In6AlAsP2Sb4 (Cm)

In6AlAsP2Sb4 was built from In6GaAs3Sb4 (Cm; itself made from InSb by substitution) by replacing 66.7% of the As by P in an ordered pattern, then replacing Ga by Al.

r2SCAN: meta-GGA DFT (VASP), gave the structure
HSE06: hybrid DFT (VASP), at the r2SCAN geometry
PBEsol: plane-wave DFT (VASP), relaxed for itself

Computing times, on virtual CPUs of a shared Intel Xeon server
Method | k-points | One run
r2SCAN (VASP) | 6×6×3 | 3.9 min on 16 CPUs
PBEsol (VASP) | 6×6×3 | 4.2 min on 8 CPUs
HSE06 (VASP) | 4×4×2 | 39 min on 16 CPUs
One run is the wall time to compute the 14-atom cell from scratch, at fixed geometry with those k-points, plus any analysis of its bands, orbitals and charges, which differs between methods.

Spin-orbit coupling is left out of the properties listed below, though the crystal holds Sb. The formation energy's elemental references include orthorhombic P.

The crystal is monoclinic (Cm). Its primitive cell in POSCAR format:
In6AlAsP2Sb4
1.0
0 -4.4144 0
-9.6024 2.2072 -0.0287
4.0133 0 -9.9832
Al P As In Sb
1 2 1 6 4
Direct
0.7064 0.4127 0.1284
0.7111 0.4222 0.9094
0.575 0.15 0.4562
0.1507 0.3014 0.1712
0.0098 0.0197 0.9995
0.5846 0.1693 0.7035
0.1352 0.2705 0.4098
0.2781 0.5563 0.8833
0.8517 0.7035 0.5742
0.4359 0.8718 0.3041
0.2763 0.5526 0.6201
0.8477 0.6954 0.3119
0.4326 0.8652 0.0418
0.0047 0.0094 0.7365

Band gap (eV): r2SCAN gives 0.23, HSE06 gives 0.49, PBEsol gives 0.00
Formation energy (eV/atom): r2SCAN gives −0.280, PBEsol gives −0.115
Volume per atom (Å³): r2SCAN gives 30.26, PBEsol gives 29.86

The r2SCAN gap is so narrow that the bands may be crossed or inverted.

At 0 K, the machine-learned potential PET-MAD-S 1.6 finds no imaginary vibration in a supercell of 56 atoms.